Relaxed structures: HfTiN2

In HfTiN2, one Hf atom in 8 was replaced by Na, V or Nb. All runs used one cell of 32 atoms, in which the atoms and the lattice relaxed.

Na substituting for Hf in HfTiN2 (P4/mmm), 1 in 8, relaxed in r2SCAN (VASP):
{"group": "I4/mmm", "cell": {"a": 8.794, "c": 8.779}, "sites": [["Hf", "2b", 0, 0, 0.5], ["Hf", "4c", 0, 0.5, 0], ["Hf", "8h", 0.2465, 0.2465, 0], ["N", "4d", 0, 0.5, 0.25], ["N", "4e", 0, 0, 0.2538], ["N", "8f", 0.25, 0.25, 0.25], ["N", "8i", 0, 0.255, 0], ["N", "8j", 0, 0.2505, 0.5], ["Na", "2a", 0, 0, 0], ["Ti", "16n", 0, 0.2443, 0.2486]]}

Na substituting for Hf in HfTiN2 (P4/mmm), 1 in 8, relaxed in PBEsol (VASP):
{"group": "I4/mmm", "cell": {"a": 8.743, "c": 8.722}, "sites": [["Hf", "2b", 0, 0, 0.5], ["Hf", "4c", 0, 0.5, 0], ["Hf", "8h", 0.247, 0.247, 0], ["N", "4d", 0, 0.5, 0.25], ["N", "4e", 0, 0, 0.2531], ["N", "8f", 0.25, 0.25, 0.25], ["N", "8i", 0, 0.2544, 0], ["N", "8j", 0, 0.2505, 0.5], ["Na", "2a", 0, 0, 0], ["Ti", "16n", 0, 0.2448, 0.2487]]}

V substituting for Hf in HfTiN2 (P4/mmm), 1 in 8, relaxed in r2SCAN (VASP):
{"group": "I4/mmm", "cell": {"a": 8.759, "c": 8.732}, "sites": [["Hf", "2b", 0, 0, 0.5], ["Hf", "4c", 0, 0.5, 0], ["Hf", "8h", 0.2467, 0.2467, 0], ["N", "4d", 0, 0.5, 0.25], ["N", "4e", 0, 0, 0.247], ["N", "8f", 0.25, 0.25, 0.25], ["N", "8i", 0, 0.249, 0], ["N", "8j", 0, 0.25, 0.5], ["Ti", "16n", 0, 0.2445, 0.2476], ["V", "2a", 0, 0, 0]]}

Nb substituting for Hf in HfTiN2 (P4/mmm), 1 in 8, relaxed in r2SCAN (VASP):
{"group": "I4/mmm", "cell": {"a": 8.791, "c": 8.77}, "sites": [["Hf", "2b", 0, 0, 0.5], ["Hf", "4c", 0, 0.5, 0], ["Hf", "8h", 0.2475, 0.2475, 0], ["N", "4d", 0, 0.5, 0.25], ["N", "4e", 0, 0, 0.2518], ["N", "8f", 0.25, 0.25, 0.25], ["N", "8i", 0, 0.2534, 0], ["N", "8j", 0, 0.2498, 0.5], ["Nb", "2a", 0, 0, 0], ["Ti", "16n", 0, 0.2468, 0.2481]]}
